Relaxed structures: SnGe2

In SnGe2, one Sn atom in 8 was replaced by Al, Sb or Bi. All runs used one cell of 24 atoms, in which the atoms and the lattice relaxed.

SnGe2 (P-3m1), relaxed in PBE (GPAW):
{"group": "P-3m1", "cell": {"a": 4.262, "c": 10.704}, "sites": [["Ge", "2c", 0, 0, 0.1173], ["Ge", "2d", "1/3", "2/3", 0.8111], ["Sn", "2d", "1/3", "2/3", 0.5604]]}

Al substituting for Sn in SnGe2 (P-3m1), 1 in 8, relaxed in PBE (GPAW):
{"group": "P3m1", "cell": {"a": 8.458, "c": 10.609}, "sites": [["Al", "1a", 0, 0, 0.5685], ["Ge", "1a", 0, 0, 0.8044], ["Ge", "1b", "1/3", "2/3", 0.1923], ["Ge", "1c", "2/3", "1/3", 0.1203], ["Ge", "1c", "2/3", "1/3", 0.8834], ["Ge", "3d", 0.1658, 0.3315, 0.8805], ["Ge", "3d", 0.167, 0.334, 0.1169], ["Ge", "3d", 0.3322, 0.1661, 0.1905], ["Ge", "3d", 0.5001, 0.0001, 0.809], ["Sn", "1b", "1/3", "2/3", 0.4454], ["Sn", "3d", 0.3091, 0.1546, 0.4418], ["Sn", "3d", 0.5051, 0.0101, 0.5565]]}

Sb substituting for Sn in SnGe2 (P-3m1), 1 in 8, relaxed in PBE (GPAW):
{"group": "P3m1", "cell": {"a": 8.579, "c": 10.647}, "sites": [["Ge", "1a", 0, 0, 0.8124], ["Ge", "1b", "1/3", "2/3", 0.1861], ["Ge", "1c", "2/3", "1/3", 0.1199], ["Ge", "1c", "2/3", "1/3", 0.8837], ["Ge", "3d", 0.1662, 0.3324, 0.1173], ["Ge", "3d", 0.1674, 0.3348, 0.8815], ["Ge", "3d", 0.332, 0.166, 0.1889], ["Ge", "3d", 0.5003, 0.0006, 0.8119], ["Sb", "1a", 0, 0, 0.5546], ["Sn", "1b", "1/3", "2/3", 0.438], ["Sn", "3d", 0.0062, 0.5031, 0.5601], ["Sn", "3d", 0.3421, 0.1711, 0.442]]}

Bi substituting for Sn in SnGe2 (P-3m1), 1 in 8, relaxed in PBE (GPAW):
{"group": "P3m1", "cell": {"a": 8.592, "c": 10.703}, "sites": [["Bi", "1a", 0, 0, 0.556], ["Ge", "1a", 0, 0, 0.8195], ["Ge", "1b", "1/3", "2/3", 0.1881], ["Ge", "1c", "2/3", "1/3", 0.1171], ["Ge", "1c", "2/3", "1/3", 0.8824], ["Ge", "3d", 0.1669, 0.3338, 0.1181], ["Ge", "3d", 0.1679, 0.3358, 0.8833], ["Ge", "3d", 0.3334, 0.1667, 0.1874], ["Ge", "3d", 0.5003, 0.0007, 0.8116], ["Sn", "1b", "1/3", "2/3", 0.4388], ["Sn", "3d", 0.0057, 0.5028, 0.5602], ["Sn", "3d", 0.348, 0.174, 0.4388]]}
